TaRuAlCo (Pmmm)

This crystal was built from NbRuIrCo (Pmmm; itself made from NbRu3 by substitution) by replacing Nb by Ta, then replacing Ir by Al.

Method
Structure relaxed by PBEsol in the program Quantum ESPRESSO. Also run on that structure: r2SCAN (VASP). Relaxed separately: the machine-learned potential PET-OMat-S and LDA (VASP).

Computing times, on virtual CPUs of a shared Intel Xeon server
Method | k-points | One run
PBEsol (Quantum ESPRESSO) | 11×11×11 | 2.4 min on 8 CPUs
LDA (VASP) | 11×11×11 | not given
r2SCAN (VASP) | 11×11×11 | not given
PET-OMat-S | n/a | under 1 s on 1 CPU
One run is the wall time to compute the 4-atom cell from scratch, at fixed geometry with those k-points, plus any analysis of its bands, orbitals and charges, which differs between methods.

The cell's proportions changed by 39% as it relaxed. The Fermi velocity is from interpolated bands, which at times puts it 10 to 20% too low. The density of states is a broadened average over interpolated bands, and can be 20% or more from the value at the Fermi level itself. Bulk TaRuAlCo was computed with parallel spins. At its relaxed geometry under PBEsol, one antiparallel start ends within 15 meV per magnetic atom, so the true order is left open.

Structure
The crystal is orthorhombic (Pmmm). Its primitive cell in extended XYZ format, in Å:
4
Lattice="0 -4.1913 0 0 0 3.0608 -4.2453 0 0" pbc="T T T"
Co 0 -2.096 1.53
Ta 0 0 0
Ru -2.123 0 1.53
Al -2.123 -2.096 0

Properties
Formation energy (eV/atom): PBEsol gives −0.447, PET-OMat-S gives −0.473, LDA gives −0.477
Spin moment per atom (μB): PBEsol gives 0.16, r2SCAN gives 0.25, LDA gives 0.08
Volume per atom (Å³): PBEsol gives 13.62, PET-OMat-S gives 14.08, LDA gives 13.36
Bulk modulus (GPa): PET-OMat-S gives 207
Density of states at E_F (states/eV per atom): PBEsol gives 0.65, r2SCAN gives 0.38, LDA gives 0.80
Mean Fermi velocity (10⁵ m/s): PBEsol gives 3.2, r2SCAN gives 4.1, LDA gives 2.9

It has no band gap in PBEsol, and the states at the Fermi level are mainly Co d and Ta d.

Stability
At 0 K, PET-OMat-S finds no imaginary vibration in a supercell of 64 atoms.